Relaxed structures: Ir2PdSi2

One point defect at a time was put into Ir2PdSi2: Si vacancy; Pd vacancy; Ir vacancy. The perfect cell has 40 atoms. Its lattice was held, and the atoms relaxed.

A neutral Si vacancy in Ir2PdSi2 (P4/mbm), 40-atom cell, relaxed in r2SCAN:
{"group": "Imm2", "cell": {"a": 9.925, "b": 11.105, "c": 9.925}, "sites": [["Ir", "4d", 0, 0.1243, 0.8524], ["Ir", "4d", 0, 0.1259, 0.1404], ["Ir", "4d", 0, 0.3737, 0.8565], ["Ir", "4d", 0, 0.375, 0.1467], ["Ir", "8e", 0.1436, 0.3753, 0.4985], ["Ir", "8e", 0.1479, 0.1249, 0.5008], ["Pd", "4c", 0.2468, 0.5, 0.7492], ["Pd", "4c", 0.2496, 0, 0.7481], ["Pd", "8e", 0.2496, 0.2505, 0.7522], ["Si", "2a", 0, 0, 0.6457], ["Si", "2b", 0, 0.5, 0.3486], ["Si", "2b", 0, 0.5, 0.6522], ["Si", "4c", 0.1507, 0.5, 0.9999], ["Si", "4c", 0.1521, 0, 0.0032], ["Si", "4d", 0, 0.2366, 0.3491], ["Si", "4d", 0, 0.2489, 0.6495], ["Si", "8e", 0.1518, 0.2491, 0.0025]]}

A neutral Si vacancy in Ir2PdSi2 (P4/mbm), 40-atom cell, relaxed in PBEsol:
{"group": "Imm2", "cell": {"a": 9.891, "b": 11.088, "c": 9.891}, "sites": [["Ir", "4d", 0, 0.1242, 0.8531], ["Ir", "4d", 0, 0.1251, 0.1423], ["Ir", "4d", 0, 0.3737, 0.8563], ["Ir", "4d", 0, 0.3749, 0.1467], ["Ir", "8e", 0.1438, 0.3752, 0.4986], ["Ir", "8e", 0.1477, 0.1246, 0.4997], ["Pd", "4c", 0.2479, 0.5, 0.7498], ["Pd", "4c", 0.2493, 0, 0.7481], ["Pd", "8e", 0.2486, 0.2502, 0.7511], ["Si", "2a", 0, 0, 0.6461], ["Si", "2b", 0, 0.5, 0.3482], ["Si", "2b", 0, 0.5, 0.6526], ["Si", "4c", 0.1512, 0.5, 0.9996], ["Si", "4c", 0.1524, 0, 0.0036], ["Si", "4d", 0, 0.2384, 0.3487], ["Si", "4d", 0, 0.2484, 0.6499], ["Si", "8e", 0.152, 0.2491, 0.0031]]}

A neutral Pd vacancy in Ir2PdSi2 (P4/mbm), 40-atom cell, relaxed in r2SCAN:
{"group": "I4/m", "cell": {"a": 9.925, "c": 11.105}, "sites": [["Ir", "16i", 0.1058, 0.7506, 0.3754], ["Ir", "16i", 0.1061, 0.7503, 0.1253], ["Pd", "2a", 0, 0, 0], ["Pd", "4c", 0, 0.5, 0], ["Pd", "4d", 0, 0.5, 0.25], ["Pd", "4e", 0, 0, 0.2675], ["Si", "8h", 0.0979, 0.2508, 0], ["Si", "8h", 0.0979, 0.248, 0.5], ["Si", "16i", 0.0976, 0.2489, 0.251]]}

A neutral Pd vacancy in Ir2PdSi2 (P4/mbm), 40-atom cell, relaxed in PBEsol:
{"group": "I4/m", "cell": {"a": 9.891, "c": 11.088}, "sites": [["Ir", "16i", 0.1058, 0.7505, 0.3753], ["Ir", "16i", 0.1059, 0.7501, 0.1252], ["Pd", "2a", 0, 0, 0], ["Pd", "4c", 0, 0.5, 0], ["Pd", "4d", 0, 0.5, 0.25], ["Pd", "4e", 0, 0, 0.2655], ["Si", "8h", 0.0974, 0.2478, 0.5], ["Si", "8h", 0.0975, 0.2507, 0], ["Si", "16i", 0.0973, 0.2489, 0.2509]]}

A neutral Ir vacancy in Ir2PdSi2 (P4/mbm), 40-atom cell, relaxed in r2SCAN:
{"group": "Imm2", "cell": {"a": 9.925, "b": 11.105, "c": 9.925}, "sites": [["Ir", "2a", 0, 0, 0.1429], ["Ir", "2a", 0, 0, 0.855], ["Ir", "2b", 0, 0.5, 0.8687], ["Ir", "4c", 0.1418, 0.5, 0.4947], ["Ir", "4c", 0.1452, 0, 0.5034], ["Ir", "4d", 0, 0.2499, 0.8564], ["Ir", "4d", 0, 0.253, 0.144], ["Ir", "8e", 0.1443, 0.2491, 0.4998], ["Pd", "8e", 0.2404, 0.3742, 0.2461], ["Pd", "8e", 0.2475, 0.376, 0.7471], ["Si", "4d", 0, 0.1227, 0.3487], ["Si", "4d", 0, 0.1264, 0.6528], ["Si", "4d", 0, 0.3682, 0.3469], ["Si", "4d", 0, 0.3752, 0.6531], ["Si", "8e", 0.1497, 0.3752, 0.0057], ["Si", "8e", 0.153, 0.1246, 0.9987]]}

A neutral Ir vacancy in Ir2PdSi2 (P4/mbm), 40-atom cell, relaxed in PBEsol:
{"group": "Imm2", "cell": {"a": 9.891, "b": 11.088, "c": 9.891}, "sites": [["Ir", "2a", 0, 0, 0.1428], ["Ir", "2a", 0, 0, 0.8549], ["Ir", "2b", 0, 0.5, 0.8679], ["Ir", "4c", 0.1421, 0.5, 0.4948], ["Ir", "4c", 0.1453, 0, 0.5033], ["Ir", "4d", 0, 0.2503, 0.8563], ["Ir", "4d", 0, 0.2528, 0.144], ["Ir", "8e", 0.1444, 0.2493, 0.4993], ["Pd", "8e", 0.2427, 0.3739, 0.2468], ["Pd", "8e", 0.248, 0.3761, 0.7477], ["Si", "4d", 0, 0.1231, 0.3479], ["Si", "4d", 0, 0.1266, 0.6531], ["Si", "4d", 0, 0.37, 0.3454], ["Si", "4d", 0, 0.3752, 0.6533], ["Si", "8e", 0.15, 0.3758, 0.0061], ["Si", "8e", 0.1534, 0.1248, 0.9986]]}
